Magnetic moments of LuMnGe2 (Cmmm)

The starting structure is Materials Project mp-28516.

Method
VASP relaxed the atoms and the lattice in PBE, with PBE PAW potentials (Mn_pv, Ge_d, Lu_3), a 520 eV cutoff, Gaussian smearing of 0.1 eV and 5×5×3 k-points along the computed cell's own vectors. The spins are collinear and spin–orbit coupling is left out, so no moment has an orbital part. An atom's moment is the part within a sphere round it, so the atoms' moments needn't add up to the cell's. In a test, such moments on V to Ni lay typically 0.2 to 0.4 μB from measured ordered moments. In a test, a search of spin orders like the one below ended with antiparallel spins for three in four known antiferromagnets, and with parallel ones for seven in eight ferromagnets.

Computing times, on virtual CPUs of a shared server
Method | k-points | Work | Runs | Total CPU time
PBE (VASP) | 5×5×3 | 1 cell of 24 atoms, relaxed | 5 | 19 h
A total includes any relaxation, mostly from another method's geometry, and further runs for band edges, spin states, other properties or references, whose cells and meshes can differ.

The PBE formation energy is against the pure elements, each relaxed by the same method, and has no fitted corrections. In a test on known compounds, such values lay typically 0.05 eV per atom from measured enthalpies, and over 0.18 in one case of ten. It doesn't show whether the crystal is stable against other compounds.

Structure
The crystal is orthorhombic, Cmmm (No. 65), with a = 5.388 Å, b = 18.347 Å, c = 8.181 Å. These and the sites are of the conventional cell, and the computed one has 24 atoms.

Element | Site | Position | Spin moment in PBE (μB)
Mn | 8m | 1/4, 1/4, 0.2521 | 2.03
Mn | 4l | 0, 1/2, 0.2484 | −0.12
Ge | 4j | 0, 0.2029, 1/2 | −0.07
Ge | 8n | 0, 0.3617, 0.1556 | −0.05
Ge | 4g | 0.2448, 0, 0 | 0.00
Ge | 4h | 0.2463, 0, 1/2 | 0.01
Ge | 4i | 0, 0.2112, 0 | −0.06
Lu | 8n | 0, 0.0937, 0.2522 | −0.06
Lu | 4j | 0, 0.3593, 1/2 | −0.10

Results
Net spin moment of the 24-atom cell: PBE gives 6.97 μB
Formation energy: PBE gives −0.499 eV/atom
Volume: PBE gives 16.85 Å³ per atom

In PBE the state given has parallel spins, and no gap or one of under 0.1 eV. Its spins started with sizes of 4 μB on Mn. The crystal was first relaxed from a start with parallel spins, and two other patterns of signs were then tried at that geometry. The first state is the one given. The nearest other had antiparallel spins that cancel, and lay 12 meV per atom of Mn above it. An order that wasn't tried may lie lower. The relaxation kept the symmetry of the atoms and their starting spins. Any distortions of under 0.02 Å were then averaged out.